Relaxed structures: Si5C

Films of Si5C with (100) faces were cut to different thicknesses. Hydrogen caps every broken bond. The in-plane lattice was held at the bulk's, and all atoms relaxed.

The (100) surface of Si5C (I-4m2), 5.3 Å film, hydrogen-capped, relaxed in PBEsol (VASP):
30
Lattice="15.4109 0 0 0 3.5697 0 0 0 19.1427" pbc="T T F"
H 2.22 0 6.37
H 6.895 0 6.424
H 10.008 1.785 6.441
H 14.544 1.785 6.429
H 3.858 1.785 6.807
H 12.349 0 7.152
Si 1.425 0 7.645
Si 15.407 1.785 7.667
Si 6.233 0 7.774
Si 10.647 1.785 7.802
C 11.594 0 7.97
Si 4.808 1.785 7.974
Si 2.785 0 9.571
Si 7.712 0 9.571
Si 12.627 0 9.571
C 3.783 1.785 9.571
Si 9.131 1.785 9.571
Si 14.077 1.785 9.571
C 11.594 0 11.173
Si 4.808 1.785 11.168
Si 10.647 1.785 11.341
Si 6.233 0 11.368
Si 1.425 0 11.498
Si 15.407 1.785 11.476
H 12.349 0 11.99
H 3.858 1.785 12.336
H 6.895 0 12.719
H 10.008 1.785 12.702
H 14.544 1.785 12.714
H 2.22 0 12.773
